Relaxed structures: NiAu

In NiAu, every Ni atom was replaced by Fe, Co or Ru. Each began in the structure of NiAu, and the atoms and the lattice relaxed within its symmetry.

FeAu (P4/nmm), spin-polarized, relaxed in PBEsol:
{"group": "P4/nmm", "origin": 2, "cell": {"a": 2.998, "c": 6.361}, "sites": [["Au", "2c", 0.25, 0.25, 0.3479], ["Fe", "2c", 0.25, 0.25, 0.9055]]}

FeAu (P4/nmm), spin-polarized, relaxed in r2SCAN:
{"group": "P4/nmm", "origin": 2, "cell": {"a": 3.047, "c": 6.426}, "sites": [["Au", "2c", 0.25, 0.25, 0.3483], ["Fe", "2c", 0.25, 0.25, 0.9011]]}

FeAu (P4/nmm), spin-polarized, relaxed in HSE06:
{"group": "P4/nmm", "origin": 2, "cell": {"a": 3.104, "c": 6.36}, "sites": [["Au", "2c", 0.25, 0.25, 0.352], ["Fe", "2c", 0.25, 0.25, 0.8972]]}

CoAu (P4/nmm), spin-polarized, relaxed in PBEsol:
{"group": "P4/nmm", "origin": 2, "cell": {"a": 2.743, "c": 7.361}, "sites": [["Au", "2c", 0.25, 0.25, 0.3487], ["Co", "2c", 0.25, 0.25, 0.9086]]}

RuAu (P4/nmm), relaxed in r2SCAN:
{"group": "P4/nmm", "origin": 2, "cell": {"a": 2.777, "c": 8.096}, "sites": [["Au", "2c", 0.25, 0.25, 0.3609], ["Ru", "2c", 0.25, 0.25, 0.9009]]}

RuAu (P4/nmm), relaxed in HISS:
{"group": "P4/nmm", "origin": 2, "cell": {"a": 2.749, "c": 8.11}, "sites": [["Au", "2c", 0.25, 0.25, 0.3606], ["Ru", "2c", 0.25, 0.25, 0.9032]]}

RuAu (P4/nmm), relaxed in HSE06:
{"group": "P4/nmm", "origin": 2, "cell": {"a": 2.759, "c": 8.126}, "sites": [["Au", "2c", 0.25, 0.25, 0.3608], ["Ru", "2c", 0.25, 0.25, 0.9027]]}

RuAu (P4/nmm), held on the lattice of NiAu, relaxed in PBEsol:
{"group": "P4/nmm", "origin": 2, "cell": {"a": 2.836, "c": 6.828}, "sites": [["Au", "2c", 0.25, 0.25, 0.3687], ["Ru", "2c", 0.25, 0.25, 0.8917]]}

RuAu (P4/nmm), held on the lattice of NiAu, relaxed in r2SCAN:
{"group": "P4/nmm", "origin": 2, "cell": {"a": 2.834, "c": 7.021}, "sites": [["Au", "2c", 0.25, 0.25, 0.3676], ["Ru", "2c", 0.25, 0.25, 0.8936]]}

RuAu (P4/nmm), held on the lattice of NiAu, relaxed in HSE06 (doubtful: it relaxed to a cell whose proportions differ from the given one's by over 8%):
{"group": "P4/nmm", "origin": 2, "cell": {"a": 2.817, "c": 7.502}, "sites": [["Au", "2c", 0.25, 0.25, 0.3649], ["Ru", "2c", 0.25, 0.25, 0.8992]]}
